Relaxed structures: Ca3ZnAl3Sn2

In Ca3ZnAl3Sn2, every Sn atom was replaced by Ga, Cd or In. Each began in the structure of Ca3ZnAl3Sn2, and the atoms and the lattice relaxed within its symmetry.

Ca3ZnAl3Ga2 (P-62m), relaxed in PBEsol:
{"group": "P-62m", "cell": {"a": 7.102, "c": 4.271}, "sites": [["Al", "3g", 0, 0.7609, 0.5], ["Ca", "3f", 0, 0.4184, 0], ["Ga", "2d", "1/3", "2/3", 0.5], ["Zn", "1a", 0, 0, 0]]}

Ca3ZnAl3Cd2 (P-62m), relaxed in PBEsol:
{"group": "P-62m", "cell": {"a": 7.483, "c": 4.137}, "sites": [["Al", "3g", 0, 0.775, 0.5], ["Ca", "3f", 0, 0.4032, 0], ["Cd", "2d", "1/3", "2/3", 0.5], ["Zn", "1a", 0, 0, 0]]}

Ca3ZnAl3In2 (P-62m), relaxed in PBEsol:
{"group": "P-62m", "cell": {"a": 7.391, "c": 4.322}, "sites": [["Al", "3g", 0, 0.7707, 0.5], ["Ca", "3f", 0, 0.406, 0], ["In", "2d", "1/3", "2/3", 0.5], ["Zn", "1a", 0, 0, 0]]}

Ca3ZnAl3Ga2 (P-62m), held on the lattice of Ca3ZnAl3Sn2, relaxed in r2SCAN:
{"group": "P-62m", "cell": {"a": 7.312, "c": 4.512}, "sites": [["Al", "3g", 0, 0.7614, 0.5], ["Ca", "3f", 0, 0.4197, 0], ["Ga", "2d", "1/3", "2/3", 0.5], ["Zn", "1a", 0, 0, 0]]}

Ca3ZnAl3Ga2 (P-62m), held on the lattice of Ca3ZnAl3Sn2, relaxed in PBEsol:
{"group": "P-62m", "cell": {"a": 7.25, "c": 4.476}, "sites": [["Al", "3g", 0, 0.7606, 0.5], ["Ca", "3f", 0, 0.4193, 0], ["Ga", "2d", "1/3", "2/3", 0.5], ["Zn", "1a", 0, 0, 0]]}
